Relaxed structures: La4Au3Ag

In La4Au3Ag, one La atom in 16 (site 4 of 4) was replaced by Ba or Hf. All runs used one cell of 32 atoms, in which the atoms and the lattice relaxed.

La4Au3Ag (Pm), relaxed in HSE06:
{"group": "Pm", "cell": {"a": 5.911, "b": 4.961, "c": 7.676, "beta": 90.08}, "sites": [["Ag", "1a", 0.7106, 0, 0.6474], ["Au", "1a", 0.507, 0, 0.1423], ["Au", "1b", 0.2097, 0.5, 0.2211], ["Au", "1b", 0.9872, 0.5, 0.7172], ["La", "1a", 0.0062, 0, 0.9972], ["La", "1a", 0.2052, 0, 0.4892], ["La", "1b", 0.4927, 0.5, 0.8722], ["La", "1b", 0.7102, 0.5, 0.3612]]}

La4Au3Ag (Pm), relaxed in HISS:
{"group": "Pm", "cell": {"a": 5.914, "b": 4.979, "c": 7.706, "beta": 90.07}, "sites": [["Ag", "1b", 0.7113, 0.5, 0.6484], ["Au", "1a", 0.2106, 0, 0.2205], ["Au", "1a", 0.9864, 0, 0.7163], ["Au", "1b", 0.5063, 0.5, 0.1431], ["La", "1a", 0.4934, 0, 0.8726], ["La", "1a", 0.7094, 0, 0.3612], ["La", "1b", 0.0073, 0.5, 0.9969], ["La", "1b", 0.2042, 0.5, 0.4887]]}

Ba substituting for La (site 4 of 4) in La4Au3Ag (Pm), 1 in 16, relaxed in r2SCAN:
32
Lattice="0 9.8245 0 -6.0221 -4.9122 7.735 5.9006 -4.9122 7.6403" pbc="T T T"
Au -1.224 7.368 1.747
Ba 1.714 2.456 2.766
La 1.725 7.368 2.765
La -1.273 -0.005 3.794
La -1.273 4.918 3.794
Ag 1.702 -0.04 5.022
Ag 1.702 4.952 5.022
Au -0.008 -2.456 5.522
Au -0.026 2.456 5.607
La -2.977 -2.456 6.71
La 2.984 -2.456 6.666
La -2.981 2.456 6.696
La 2.961 2.456 6.714
La 5.854 0.035 7.584
La 5.854 4.877 7.584
La -0.076 0 7.677
La -0.076 4.912 7.677
Au -3.077 -4.977 8.689
Au 2.855 -4.924 8.747
Au 2.855 0.012 8.747
Au -3.077 0.065 8.689
Au 4.55 -2.456 9.332
Au -1.209 -2.456 9.37
Au -1.275 2.456 9.418
La 1.648 -2.456 10.483
La 1.657 2.456 10.475
La -1.324 -4.927 11.454
La -1.324 0.014 11.454
Ag 1.623 -4.916 12.644
Ag 1.623 0.003 12.644
Au -0.05 -7.368 13.225
Au -0.083 -2.456 13.193

Ba substituting for La (site 4 of 4) in La4Au3Ag (Pm), 1 in 16, relaxed in PBEsol:
32
Lattice="0 9.6612 0 -5.9824 -4.8306 7.586 5.8561 -4.8306 7.4887" pbc="T T T"
Au -1.237 7.246 1.721
Ba 1.676 2.415 2.693
La 1.692 7.246 2.702
La -1.286 0.004 3.744
La -1.286 4.827 3.744
Ag 1.67 -0.032 4.919
Ag 1.67 4.862 4.919
Au 0.003 -2.415 5.409
Au -0.004 2.415 5.501
La 2.976 -2.415 6.51
La -2.944 2.415 6.545
La -2.938 -2.415 6.552
La 2.963 2.415 6.557
La -0.054 -4.829 7.543
La -0.054 -0.001 7.543
Au -3.03 -4.887 8.522
Au -3.03 0.056 8.522
Au 2.858 -4.843 8.576
Au 2.858 0.013 8.576
Au 4.502 -2.415 9.149
Au -1.237 -2.415 9.187
Au -1.291 2.415 9.234
La 1.61 -2.415 10.262
La 1.621 2.415 10.258
La -1.35 -4.842 11.252
La -1.35 0.011 11.252
Ag 1.588 -4.832 12.391
Ag 1.588 0.001 12.391
Au -0.072 -2.415 12.933
Au -0.044 -7.246 12.964
La -0.147 -4.8 15.038
La -0.147 -0.031 15.038

Ba substituting for La (site 4 of 4) in La4Au3Ag (Pm), 1 in 16, relaxed in HSE06:
32
Lattice="0 9.9438 0 -5.9941 -4.9719 7.7456 5.8855 -4.9719 7.6605" pbc="T T T"
Au -1.252 7.458 1.736
Ba 1.708 2.486 2.772
La 1.721 7.458 2.771
La -1.255 -0.01 3.799
La -1.255 4.982 3.799
Ag 1.695 -0.034 5.044
Ag 1.695 5.006 5.044
Au 0.011 -2.486 5.512
Au -0.012 2.486 5.606
La -2.973 -2.486 6.726
La 2.966 -2.486 6.684
La -2.972 2.486 6.717
La 2.943 2.486 6.735
La 5.831 0.039 7.602
La 5.831 4.933 7.602
La -0.073 -0.001 7.689
La -0.073 4.973 7.689
Au -3.031 -5.031 8.723
Au -3.031 0.059 8.723
Au 2.877 -4.983 8.79
Au 2.877 0.011 8.79
Au 4.521 -2.486 9.34
Au -1.223 -2.486 9.371
Au -1.295 2.486 9.42
La 1.648 -2.486 10.503
La 1.654 2.486 10.493
La -1.296 -4.984 11.47
La -1.296 0.012 11.47
Ag 1.623 -4.974 12.688
Ag 1.623 0.002 12.688
Au -0.027 -7.458 13.232
Au -0.053 -2.486 13.206

Hf substituting for La (site 4 of 4) in La4Au3Ag (Pm), 1 in 16, relaxed in r2SCAN:
32
Lattice="0 9.7496 0 -5.7775 -4.8748 7.4804 6.0307 -4.8748 7.6891" pbc="T T T"
La 0.013 0.036 0.028
La 0.013 4.839 0.028
Au -1.182 7.312 1.621
Au -0.991 2.437 1.731
Hf 1.721 2.437 2.762
La 1.729 7.312 2.754
La -1.123 0.009 3.655
La -1.123 4.866 3.655
Ag 1.8 0.075 4.742
Ag 1.8 4.8 4.742
Au 0.206 2.437 5.279
Au 0.176 -2.437 5.469
La -2.806 -2.437 6.608
La -2.754 2.437 6.586
La 3.105 2.437 6.589
La 3.105 -2.437 6.654
La 0.052 -0.002 7.55
La 0.052 4.877 7.55
Au 3.012 -4.87 8.665
Au 3.012 -0.005 8.665
Au -3.003 -4.728 8.851
Au -3.003 -0.147 8.851
Au -1.186 -2.437 9.345
Au -1.08 2.437 9.276
La 1.873 -2.437 10.304
La 1.876 2.437 10.324
La -1.015 -4.837 11.311
La -1.015 -0.038 11.311
Ag 1.965 -4.874 12.499
Ag 1.965 -0.001 12.499
Au 0.296 -7.312 13.037
Au 0.33 -2.437 13.088

Hf substituting for La (site 4 of 4) in La4Au3Ag (Pm), 1 in 16, relaxed in PBEsol:
32
Lattice="0 9.5957 0 -5.7698 -4.7978 7.3232 5.994 -4.7978 7.5053" pbc="T T T"
Au -1.211 7.197 1.573
Au -1.03 2.399 1.697
Hf 1.697 2.399 2.691
La 1.681 7.197 2.671
La -1.156 -0.001 3.606
La -1.156 4.798 3.606
Ag 1.767 0.069 4.611
Ag 1.767 4.729 4.611
Au 0.19 2.399 5.165
Au 0.18 -2.399 5.353
La -2.783 -2.399 6.441
La -2.748 2.399 6.42
La 3.096 2.399 6.408
La 3.099 -2.399 6.472
La -5.726 -4.753 7.371
La -5.726 -0.045 7.371
La 0.065 0.008 7.391
La 0.065 4.79 7.391
Au 3.021 -4.787 8.465
Au 3.021 -0.011 8.465
Au -2.969 -4.673 8.654
Au -2.969 -0.124 8.654
Au -1.205 -2.399 9.14
Au -1.13 2.399 9.078
La 1.821 -2.399 10.062
La 1.824 2.399 10.066
La -1.047 -4.77 11.094
La -1.047 -0.028 11.094
Ag 1.919 -4.798 12.204
Ag 1.919 0 12.204
Au 0.285 -7.197 12.747
Au 0.312 -2.399 12.808

Hf substituting for La (site 4 of 4) in La4Au3Ag (Pm), 1 in 16, relaxed in HSE06:
32
Lattice="0 9.8699 0 -5.774 -4.9349 7.4981 5.9926 -4.9349 7.6807" pbc="T T T"
La 0.002 0.042 0.026
La 0.002 4.893 0.026
Au -1.195 7.402 1.605
Au -1.02 2.467 1.71
Hf 1.725 2.467 2.755
La 1.723 7.402 2.752
La -1.103 0.023 3.649
La -1.103 4.912 3.649
Ag 1.783 0.063 4.771
Ag 1.783 4.872 4.771
Au 0.215 2.467 5.26
Au 0.171 -2.467 5.457
La -2.823 -2.467 6.619
La -2.781 2.467 6.59
La 3.065 2.467 6.593
La 3.059 -2.467 6.664
La 0.013 0.003 7.552
La 0.013 4.932 7.552
Au 2.998 -4.929 8.69
Au 2.998 -0.006 8.69
Au -2.998 -4.798 8.884
Au -2.998 -0.137 8.884
Au -1.235 -2.467 9.342
Au -1.122 2.467 9.266
La 1.848 -2.467 10.306
La 1.862 2.467 10.326
La -1.02 -4.904 11.314
La -1.02 -0.031 11.314
Ag 1.926 -4.936 12.517
Ag 1.926 0.001 12.517
Au 0.28 -7.402 13.026
Au 0.308 -2.467 13.077

Hf substituting for La (site 4 of 4) in La4Au3Ag (Pm), 1 in 16, relaxed in HISS:
32
Lattice="0 9.9069 0 -5.7704 -4.9535 7.5191 5.9973 -4.9535 7.7088" pbc="T T T"
La -0.003 0.041 0.023
La -0.003 4.913 0.023
Au -1.199 7.43 1.603
Au -1.026 2.477 1.705
Hf 1.729 2.477 2.761
La 1.729 7.43 2.762
La -1.087 0.028 3.652
La -1.087 4.926 3.652
Ag 1.785 0.062 4.794
Ag 1.785 4.892 4.794
Au 0.229 2.477 5.267
Au 0.178 -2.477 5.47
La -2.823 -2.477 6.644
La -2.781 2.477 6.613
La 3.059 2.477 6.621
La 3.055 -2.477 6.695
La 0.005 0.003 7.576
La 0.005 4.951 7.576
Au 3.008 -4.949 8.728
Au 3.008 -0.005 8.728
Au -2.995 -4.811 8.926
Au -2.995 -0.142 8.926
Au -1.124 2.477 9.295
Au -1.242 -2.477 9.369
La 1.859 -2.477 10.337
La 1.874 2.477 10.361
La -1.006 -4.922 11.345
La -1.006 -0.031 11.345
Ag 1.932 -4.954 12.564
Ag 1.932 0.001 12.564
Au 0.294 -7.43 13.063
Au 0.321 -2.477 13.113
